Crystal record: NbSn3S6Se2 (P-3m1)

The starting structure is that of SnS2 (P-3m1), with 1/4 of the Sn replaced by Nb and 1/4 of the S replaced by Se in one ordered arrangement.

How was it computed?
VASP relaxed the cell in rev-vdW-DF2, with PBE PAW potentials (S, Se, Nb_sv, Sn_d), a 450 eV cutoff, Gaussian smearing of 0.1 eV.

Computing times, on virtual CPUs of a shared server
Method | k-points | One run
rev-vdW-DF2 (VASP) | 11×11×2 | 4.4 min on 16 CPUs
r2SCAN (VASP) | 11×11×2 | 39 min on 2 CPUs
One run is the wall time to compute the 12-atom cell from scratch, at fixed geometry with those k-points, plus any analysis of its bands, orbitals and charges, which differs between methods.

The density of states is a broadened average over interpolated bands, and can be 20% or more from the value at the Fermi level itself. The formation energy's elemental references include the S8 molecule.

Where are the atoms?
The crystal is trigonal (P-3m1). Its primitive cell in POSCAR format:
NbSn3S6Se2
1.0
3.6488 0 0
-1.8244 3.16 0
0 0 23.7114
S Se Nb Sn
6 2 1 3
Direct
0.3333 0.6667 0.8032
0.6667 0.3333 0.1968
0.3333 0.6667 0.3232
0.6667 0.3333 0.4402
0.3333 0.6667 0.5598
0.6667 0.3333 0.6768
0.6667 0.3333 0.9297
0.3333 0.6667 0.0703
0 0 0.5
0 0 0.74
0 0 0
0 0 0.26

What does the calculation predict?
Formation energy (eV/atom): rev-vdW-DF2 gives −0.586
Volume per atom (Å³): rev-vdW-DF2 gives 22.78
Density of states within 0.4 eV of E_F (states/eV per atom): rev-vdW-DF2 gives 0.25

It has no band gap in rev-vdW-DF2, and the states at the Fermi level are mainly Nb d.